Relaxed structures: MnCo2Ge

The amount of Na in MnCo2Ge was varied, by putting it in place of one Ge atom in cells of 32 and 16 atoms. In each cell the atoms and the lattice relaxed.

MnCo2Ge (Fm-3m), spin-polarized, relaxed in HSE06:
{"group": "Fm-3m", "cell": {"a": 5.731}, "sites": [["Co", "8c", 0.25, 0.25, 0.25], ["Ge", "4b", 0, 0, 0.5], ["Mn", "4a", 0, 0, 0]]}

Na substituting for Ge in MnCo2Ge (Fm-3m), 12.5% Na, spin-polarized, relaxed in PBEsol:
{"group": "Fm-3m", "cell": {"a": 11.325}, "sites": [["Co", "32f", 0.1247, 0.1247, 0.1247], ["Co", "32f", 0.1293, 0.1293, 0.3707], ["Ge", "4a", 0, 0, 0], ["Ge", "24d", 0, 0.25, 0.25], ["Mn", "8c", 0.25, 0.25, 0.25], ["Mn", "24e", 0, 0, 0.2514], ["Na", "4b", 0, 0, 0.5]]}

Na substituting for Ge in MnCo2Ge (Fm-3m), 12.5% Na, spin-polarized, relaxed in r2SCAN:
{"group": "Fm-3m", "cell": {"a": 11.397}, "sites": [["Co", "32f", 0.1249, 0.1249, 0.1249], ["Co", "32f", 0.1292, 0.1292, 0.3708], ["Ge", "4a", 0, 0, 0], ["Ge", "24d", 0, 0.25, 0.25], ["Mn", "8c", 0.25, 0.25, 0.25], ["Mn", "24e", 0, 0, 0.2515], ["Na", "4b", 0, 0, 0.5]]}

Na substituting for Ge in MnCo2Ge (Fm-3m), 25% Na, spin-polarized, relaxed in PBEsol:
{"group": "Pm-3m", "cell": {"a": 5.678}, "sites": [["Co", "8g", 0.2416, 0.2416, 0.2416], ["Ge", "3d", 0, 0, 0.5], ["Mn", "1a", 0, 0, 0], ["Mn", "3c", 0, 0.5, 0.5], ["Na", "1b", 0.5, 0.5, 0.5]]}

Na substituting for Ge in MnCo2Ge (Fm-3m), 25% Na, spin-polarized, relaxed in r2SCAN:
{"group": "Pm-3m", "cell": {"a": 5.722}, "sites": [["Co", "8g", 0.2408, 0.2408, 0.2408], ["Ge", "3d", 0, 0, 0.5], ["Mn", "1a", 0, 0, 0], ["Mn", "3c", 0, 0.5, 0.5], ["Na", "1b", 0.5, 0.5, 0.5]]}

Na substituting for Ge in MnCo2Ge (Fm-3m), 25% Na, spin-polarized, relaxed in HSE06 (doubtful):
{"group": "Pm-3m", "cell": {"a": 6.064}, "sites": [["Co", "8g", 0.2436, 0.2436, 0.2436], ["Ge", "3d", 0, 0, 0.5], ["Mn", "1a", 0, 0, 0], ["Mn", "3c", 0, 0.5, 0.5], ["Na", "1b", 0.5, 0.5, 0.5]]}
